Relaxed structures: Y2AlN3

Biaxial strain was applied to Y2AlN3 in the (010) plane. Positive strain is tensile. Indices refer to the conventional cell of the ordered crystal (Immm). The atoms and the rest of the lattice relaxed, so that the only stress is the imposed one.

Y2AlN3 (Immm), relaxed in optB86b-vdW (VASP):
{"group": "Immm", "cell": {"a": 3.252, "b": 4.803, "c": 9.753}, "sites": [["Al", "2a", 0, 0, 0], ["N", "2d", 0, 0.5, 0], ["N", "4j", 0, 0.5, 0.3521], ["Y", "4i", 0, 0, 0.3339]]}

Y2AlN3 (Immm), relaxed in r2SCAN+D3(BJ)-ATM (our DFT code):
{"group": "Immm", "cell": {"a": 3.242, "b": 4.801, "c": 9.75}, "sites": [["Al", "2a", 0, 0, 0], ["N", "2d", 0, 0.5, 0], ["N", "4j", 0, 0.5, 0.353], ["Y", "4i", 0, 0, 0.3342]]}

Y2AlN3 (Immm), relaxed in LDA (SIESTA):
{"group": "Immm", "cell": {"a": 3.224, "b": 4.751, "c": 9.653}, "sites": [["Al", "2a", 0, 0, 0], ["N", "2d", 0, 0.5, 0], ["N", "4j", 0, 0.5, 0.3517], ["Y", "4i", 0, 0, 0.3336]]}

Y2AlN3 (Immm), +0.8% biaxial strain in the (010) plane, relaxed in r2SCAN (our DFT code):
{"group": "Immm", "cell": {"a": 3.277, "b": 4.786, "c": 9.847}, "sites": [["Al", "2a", 0, 0, 0], ["N", "2d", 0, 0.5, 0], ["N", "4j", 0, 0.5, 0.3524], ["Y", "4i", 0, 0, 0.335]]}

Y2AlN3 (Immm), +0.8% biaxial strain in the (010) plane, relaxed in PBEsol (our DFT code):
{"group": "Immm", "cell": {"a": 3.266, "b": 4.756, "c": 9.788}, "sites": [["Al", "2a", 0, 0, 0], ["N", "2d", 0, 0.5, 0], ["N", "4j", 0, 0.5, 0.3513], ["Y", "4i", 0, 0, 0.3345]]}

Y2AlN3 (Immm), +0.8% biaxial strain in the (010) plane, relaxed in optB86b-vdW (VASP):
{"group": "Immm", "cell": {"a": 3.279, "b": 4.777, "c": 9.83}, "sites": [["Al", "2a", 0, 0, 0], ["N", "2d", 0, 0.5, 0], ["N", "4j", 0, 0.5, 0.3515], ["Y", "4i", 0, 0, 0.3345]]}

Y2AlN3 (Immm), +0.8% biaxial strain in the (010) plane, relaxed in r2SCAN+D3(BJ)-ATM (our DFT code):
{"group": "Immm", "cell": {"a": 3.267, "b": 4.773, "c": 9.834}, "sites": [["Al", "2a", 0, 0, 0], ["N", "2d", 0, 0.5, 0], ["N", "4j", 0, 0.5, 0.3526], ["Y", "4i", 0, 0, 0.3349]]}

Y2AlN3 (Immm), +0.8% biaxial strain in the (010) plane, relaxed in LDA (SIESTA):
{"group": "Immm", "cell": {"a": 3.249, "b": 4.726, "c": 9.739}, "sites": [["Al", "2a", 0, 0, 0], ["N", "2d", 0, 0.5, 0], ["N", "4j", 0, 0.5, 0.3512], ["Y", "4i", 0, 0, 0.3343]]}

Y2AlN3 (Immm), +1.6% biaxial strain in the (010) plane, relaxed in r2SCAN (our DFT code):
{"group": "Immm", "cell": {"a": 3.303, "b": 4.759, "c": 9.925}, "sites": [["Al", "2a", 0, 0, 0], ["N", "2d", 0, 0.5, 0], ["N", "4j", 0, 0.5, 0.352], ["Y", "4i", 0, 0, 0.3356]]}

Y2AlN3 (Immm), +1.6% biaxial strain in the (010) plane, relaxed in PBEsol (our DFT code):
{"group": "Immm", "cell": {"a": 3.292, "b": 4.731, "c": 9.865}, "sites": [["Al", "2a", 0, 0, 0], ["N", "2d", 0, 0.5, 0], ["N", "4j", 0, 0.5, 0.3508], ["Y", "4i", 0, 0, 0.3352]]}

Y2AlN3 (Immm), +1.6% biaxial strain in the (010) plane, relaxed in optB86b-vdW (VASP):
{"group": "Immm", "cell": {"a": 3.305, "b": 4.752, "c": 9.908}, "sites": [["Al", "2a", 0, 0, 0], ["N", "2d", 0, 0.5, 0], ["N", "4j", 0, 0.5, 0.351], ["Y", "4i", 0, 0, 0.3352]]}

Y2AlN3 (Immm), +1.6% biaxial strain in the (010) plane, relaxed in r2SCAN+D3(BJ)-ATM (our DFT code):
{"group": "Immm", "cell": {"a": 3.293, "b": 4.746, "c": 9.912}, "sites": [["Al", "2a", 0, 0, 0], ["N", "2d", 0, 0.5, 0], ["N", "4j", 0, 0.5, 0.3521], ["Y", "4i", 0, 0, 0.3356]]}

Y2AlN3 (Immm), +1.6% biaxial strain in the (010) plane, relaxed in LDA (SIESTA):
{"group": "Immm", "cell": {"a": 3.275, "b": 4.701, "c": 9.816}, "sites": [["Al", "2a", 0, 0, 0], ["N", "2d", 0, 0.5, 0], ["N", "4j", 0, 0.5, 0.3507], ["Y", "4i", 0, 0, 0.335]]}

Y2AlN3 (Immm), +2.4% biaxial strain in the (010) plane, relaxed in r2SCAN (our DFT code):
{"group": "Immm", "cell": {"a": 3.329, "b": 4.733, "c": 10.003}, "sites": [["Al", "2a", 0, 0, 0], ["N", "2d", 0, 0.5, 0], ["N", "4j", 0, 0.5, 0.3516], ["Y", "4i", 0, 0, 0.3363]]}

Y2AlN3 (Immm), +2.4% biaxial strain in the (010) plane, relaxed in PBEsol (our DFT code):
{"group": "Immm", "cell": {"a": 3.318, "b": 4.707, "c": 9.943}, "sites": [["Al", "2a", 0, 0, 0], ["N", "2d", 0, 0.5, 0], ["N", "4j", 0, 0.5, 0.3503], ["Y", "4i", 0, 0, 0.3358]]}

Y2AlN3 (Immm), +2.4% biaxial strain in the (010) plane, relaxed in optB86b-vdW (VASP):
{"group": "Immm", "cell": {"a": 3.331, "b": 4.728, "c": 9.986}, "sites": [["Al", "2a", 0, 0, 0], ["N", "2d", 0, 0.5, 0], ["N", "4j", 0, 0.5, 0.3505], ["Y", "4i", 0, 0, 0.3358]]}

Y2AlN3 (Immm), +2.4% biaxial strain in the (010) plane, relaxed in r2SCAN+D3(BJ)-ATM (our DFT code):
{"group": "Immm", "cell": {"a": 3.319, "b": 4.721, "c": 9.99}, "sites": [["Al", "2a", 0, 0, 0], ["N", "2d", 0, 0.5, 0], ["N", "4j", 0, 0.5, 0.3517], ["Y", "4i", 0, 0, 0.3362]]}

Y2AlN3 (Immm), +2.4% biaxial strain in the (010) plane, relaxed in LDA (SIESTA):
{"group": "Immm", "cell": {"a": 3.301, "b": 4.679, "c": 9.894}, "sites": [["Al", "2a", 0, 0, 0], ["N", "2d", 0, 0.5, 0], ["N", "4j", 0, 0.5, 0.3501], ["Y", "4i", 0, 0, 0.3356]]}

Y2AlN3 (Immm), +2.4% biaxial strain in the (010) plane, other dimensions held, relaxed in r2SCAN (our DFT code):
{"group": "Immm", "cell": {"a": 3.329, "b": 4.816, "c": 10.003}, "sites": [["Al", "2a", 0, 0, 0], ["N", "2d", 0, 0.5, 0], ["N", "4j", 0, 0.5, 0.3516], ["Y", "4i", 0, 0, 0.336]]}

Y2AlN3 (Immm), +2.4% biaxial strain in the (010) plane, other dimensions held, relaxed in PBEsol (our DFT code):
{"group": "Immm", "cell": {"a": 3.318, "b": 4.782, "c": 9.943}, "sites": [["Al", "2a", 0, 0, 0], ["N", "2d", 0, 0.5, 0], ["N", "4j", 0, 0.5, 0.3504], ["Y", "4i", 0, 0, 0.3355]]}

Y2AlN3 (Immm), +2.4% biaxial strain in the (010) plane, other dimensions held, relaxed in optB86b-vdW (VASP):
{"group": "Immm", "cell": {"a": 3.331, "b": 4.803, "c": 9.986}, "sites": [["Al", "2a", 0, 0, 0], ["N", "2d", 0, 0.5, 0], ["N", "4j", 0, 0.5, 0.3506], ["Y", "4i", 0, 0, 0.3355]]}

Y2AlN3 (Immm), +2.4% biaxial strain in the (010) plane, other dimensions held, relaxed in r2SCAN+D3(BJ)-ATM (our DFT code):
{"group": "Immm", "cell": {"a": 3.319, "b": 4.801, "c": 9.99}, "sites": [["Al", "2a", 0, 0, 0], ["N", "2d", 0, 0.5, 0], ["N", "4j", 0, 0.5, 0.3518], ["Y", "4i", 0, 0, 0.3359]]}

Y2AlN3 (Immm), +2.4% biaxial strain in the (010) plane, other dimensions held, relaxed in LDA (SIESTA):
{"group": "Immm", "cell": {"a": 3.301, "b": 4.753, "c": 9.894}, "sites": [["Al", "2a", 0, 0, 0], ["N", "2d", 0, 0.5, 0], ["N", "4j", 0, 0.5, 0.3502], ["Y", "4i", 0, 0, 0.3353]]}
